Relaxed structures: Co2NiSi6

In Co2NiSi6, every Ni atom was replaced by Ru, Pd or Pt. Each began in the structure of Co2NiSi6, and the atoms and the lattice relaxed within its symmetry.

Co2NiSi6 (P-3m1), relaxed in PBEsol (GPAW):
{"group": "P-3m1", "cell": {"a": 3.782, "c": 9.213}, "sites": [["Co", "2d", "1/3", "2/3", 0.3321], ["Ni", "1a", 0, 0, 0], ["Si", "2c", 0, 0, 0.2567], ["Si", "2d", "1/3", "2/3", 0.0858], ["Si", "2d", "1/3", "2/3", 0.5828]]}

Co2PdSi6 (P-3m1), relaxed in PBEsol (GPAW):
{"group": "P-3m1", "cell": {"a": 3.783, "c": 9.871}, "sites": [["Co", "2d", "1/3", "2/3", 0.3401], ["Pd", "1a", 0, 0, 0], ["Si", "2c", 0, 0, 0.2651], ["Si", "2d", "1/3", "2/3", 0.1127], ["Si", "2d", "1/3", "2/3", 0.5744]]}

Co2PtSi6 (P-3m1), relaxed in PBEsol (GPAW):
{"group": "P-3m1", "cell": {"a": 3.803, "c": 9.813}, "sites": [["Co", "2d", "1/3", "2/3", 0.34], ["Pt", "1a", 0, 0, 0], ["Si", "2c", 0, 0, 0.2672], ["Si", "2d", "1/3", "2/3", 0.111], ["Si", "2d", "1/3", "2/3", 0.5758]]}

Co2PdSi6 (P-3m1), held on the lattice of Co2NiSi6, relaxed in PBEsol (GPAW):
{"group": "P-3m1", "cell": {"a": 3.782, "c": 9.212}, "sites": [["Co", "2d", "1/3", "2/3", 0.3388], ["Pd", "1a", 0, 0, 0], ["Si", "2c", 0, 0, 0.2691], ["Si", "2d", "1/3", "2/3", 0.1007], ["Si", "2d", "1/3", "2/3", 0.583]]}
